Tetragonal Mn5Ir4Pd11B from first principles

The starting structure is that of Mn5Pd15B (P4/mmm), with the Pd on one of its sites replaced by Ir.

Method
VASP relaxed the atoms and the lattice in PBE, with PBE PAW potentials (B, Mn_pv, Pd, Ir), a 520 eV cutoff, Gaussian smearing of 0.1 eV and 7×7×2 k-points along the computed cell's own vectors. The spins are collinear and spin–orbit coupling is left out, so no moment has an orbital part. An atom's moment is the part within a sphere round it, so the atoms' moments needn't add up to the cell's. In a test, such moments on V to Ni lay typically 0.2 to 0.4 μB from measured ordered moments. In a test, a search of spin orders like the one below ended with antiparallel spins for three in four known antiferromagnets, and with parallel ones for seven in eight ferromagnets.

Computing times, on virtual CPUs of a shared Intel Xeon server
Method | k-points | Work | Runs | Total CPU time
PBE (VASP) | 7×7×2 | 1 cell of 21 atoms, relaxed | 4 | 4.9 h
A total includes any relaxation, mostly from another method's geometry, and further runs for band edges, spin states, other properties or references, whose cells and meshes can differ.

The PBE formation energy is against the pure elements, each relaxed by the same method, and has no fitted corrections. In a test on known compounds, such values lay typically 0.05 eV per atom from measured enthalpies, and over 0.18 in one case of ten. It doesn't show whether the crystal is stable against other compounds.

Structure
The crystal is tetragonal, P4/mmm (No. 123), with a = 3.985 Å, c = 19.306 Å. These and the sites are of the conventional cell, and the computed one has 21 atoms.

Element | Site | Position | Spin moment in PBE (μB)
B | 1c | 1/2, 1/2, 0 | −0.01
Mn | 2g | 0, 0, 0.1131 | 3.78
Mn | 2g | 0, 0, 0.2999 | 3.58
Mn | 1b | 0, 0, 1/2 | 3.93
Pd | 2f | 0, 1/2, 0 | 0.06
Pd | 4i | 0, 1/2, 0.4003 | 0.14
Pd | 2h | 1/2, 1/2, 0.1081 | 0.03
Pd | 2h | 1/2, 1/2, 0.3022 | −0.01
Pd | 1d | 1/2, 1/2, 1/2 | 0.13
Ir | 4i | 0, 1/2, 0.2062 | −0.21

Results
Net spin moment of the 21-atom cell: PBE gives 19.44 μB
Formation energy: PBE gives −0.124 eV/atom
Volume: PBE gives 14.60 Å³ per atom

In PBE the state given has parallel spins, and no gap or one of under 0.1 eV. Its spins started with sizes of 4 μB on Mn. The crystal was first relaxed from a start with parallel spins, and two other patterns of signs were then tried at that geometry. The first state is the one given. The nearest other had antiparallel spins that don't cancel, with a net moment of 4.43 μB for this cell, and lay 3 meV per atom of Mn above it. So small a difference leaves the true order open. The relaxation kept the symmetry of the atoms and their starting spins. Any distortions of under 0.02 Å were then averaged out.